LuInNb2O8 (Cm)

LuInNb2O8 was modelled from AlNbO4 (C2/m) by replacing 50% of the Al by Lu in an ordered pattern, then replacing Al by In.

The geometry is from HSE06 (our DFT code, 420 eV cutoff) under symmetry constraints. Values from r2SCAN (our DFT code) and the machine-learned potential MACE-MPA-0 follow a separate relaxation.

Computing times, on virtual CPUs of a shared AMD EPYC server
Method | k-points | One run
HSE06 (our DFT code) | 4×4×3 | 63 s on 2 CPUs
r2SCAN (our DFT code) | 7×7×4 | 2 min on 1 CPU
r2SCAN+D3(BJ)-ATM (our DFT code) | 7×7×4 | 77 s on 1 CPU
TPSSh (VASP) | 4×4×2 | not given
HSE06+BSE (VASP) | 6×6×4 | not given
MACE-MPA-0 | n/a | under 1 s on 1 CPU
One run is the wall time to compute the 12-atom cell from scratch, at fixed geometry with those k-points, plus any analysis of its bands, orbitals and charges, which differs between methods. Semilocal runs correct the energies, forces and stresses of HSE06 (our DFT code) for a coarse k-mesh, and a single run's time leaves them out. The time of a method with +BSE in its name includes its semilocal bands and screening, but not the run whose gap it borrows.

The HSE06 k-mesh is coarse, which can put its gap about 0.05 eV off.

The crystal is monoclinic (Cm). Its primitive cell in POSCAR format:
LuInNb2O8
1.0
6.6171 -1.9559 0.0597
6.6171 1.9559 0.0597
-2.0976 0 6.6883
O Lu In Nb
8 1 1 2
Direct
0.0488 0.0488 0.3705
0.9491 0.9491 0.6319
0.129 0.129 0.9776
0.8671 0.8671 0.0181
0.2473 0.2473 0.6501
0.7584 0.7584 0.3577
0.3746 0.3746 0.3021
0.6258 0.6258 0.6914
0.1954 0.1954 0.2938
0.8064 0.8064 0.7098
0.0974 0.0974 0.7116
0.9006 0.9006 0.2854

Lu has 6 O at 2.12 to 2.39 Å; Nb has 6 O at 1.79 to 2.32 Å; In has 6 O at 2.08 to 2.36 Å.

Property | HSE06 | r2SCAN | MACE-MPA-0
Band gap (eV) | 5.02 | 3.86 | n/a
Formation energy (eV/atom) | −2.752 | −2.900 | −2.790
Volume per atom (Å³) | 14.47 | 14.54 | 15.05
Bulk modulus (GPa) | n/a | n/a | 133
Harmonic-mean electron mass (m_e) | n/a | 1.472 | n/a
Harmonic-mean hole mass (m_e) | n/a | 3.30 | n/a

In HSE06 the gap is indirect. TASK in the program GPAW has no result, as it didn't converge within the allowed steps.

At 0 K, HSE06 finds no imaginary vibration at the zone centre.